ZrWRu2N2 (P4mm)

This crystal was built from TaWRu2N2 (P4mm; itself made from TaMoN by substitution) by replacing Ta by Zr.

Method
We optimised the atoms and lattice with plane-wave PBEsol, keeping the symmetry. For comparison we relaxed it with the machine-learned potential PET-OMat-S.

Computing times, on virtual CPUs of a shared Intel Xeon (Granite Rapids) server
Method | k-points | One run
PBEsol | 12×12×4 | 68 s on 1 CPU
PET-OMat-S | n/a | under 1 s on 1 CPU
One run is the wall time to compute the 6-atom cell from scratch, at fixed geometry with those k-points, plus any analysis of its bands, orbitals and charges, which differs between methods.

A machine-learned potential finds that this structure, once disturbed, distorts and gains at least 25 meV per atom. The plasma energy is the unscreened one, from the bands' slopes on the Fermi surface, which was sampled on a fine grid of its own, and not on the k-mesh. It is not the plasmon's energy, which is shifted by transitions between bands. Among metals that have been measured, Drude fits to optical data mostly come within 10% of such values for simple and noble metals. They are up to about 40% lower for transition metals and their compounds, and lower still for strongly correlated ones. The mean over directions is a root mean square, and can be far from the value in any one direction: here the values in the basal plane and along c differ by a factor of up to 2.7. Spin-orbit coupling can matter with W: in tests on metals with 5d elements, it lowered the plasma energy by 5% typically and 17% at most. The product ρλ of resistivity and mean free path follows from the Fermi surface alone, which was sampled on a fine grid of its own, and not on the k-mesh. It assumes one mean free path λ for all electrons, and gives neither ρ nor λ by itself. The smaller it is, the less resistivity a thin film's or wire's surfaces add. As a guide to real films it is rough: among metals that have been measured, fits to resistivity against thickness match it for some, and are larger for most, at times tenfold. The mean over directions is a harmonic one, and can be far from the value in any one direction: here the values in the basal plane and along c differ by a factor of up to 4.7. Spin-orbit coupling can matter with W: in tests on W and Pt, it raised ρλ by 10 to 25%.

Structure
The crystal is tetragonal (P4mm). Its primitive cell in extended XYZ format, in Å:
6
Lattice="3.037 0 0 0 3.037 0 0 0 7.7791" pbc="T T T"
N 0 0 2.979
N 1.519 1.519 4.909
Ru 1.519 1.519 6.889
Ru 0 0 0.819
Zr 1.519 1.519 2.618
W 0 0 5.122

Stability
At 0 K, PBEsol finds no imaginary vibration at the zone centre, though PET-OMat-S finds it unstable, with imaginary vibration in a supercell of 24 atoms (down to 144i cm⁻¹).

Properties
Property | Method and value
Formation energy (eV/atom) | PBEsol gives −0.497, PET-OMat-S gives −0.445
Volume per atom (Å³) | PBEsol gives 11.96, PET-OMat-S gives 12.33
Drude plasma energy (mean over directions), in eV | PBEsol gives 4.77
Resistivity times mean free path, ρλ (mean over directions), in 10⁻¹⁶ Ω m² | PBEsol gives 8.47

It has no band gap in PBEsol, and the states at the Fermi level are mainly Ru d.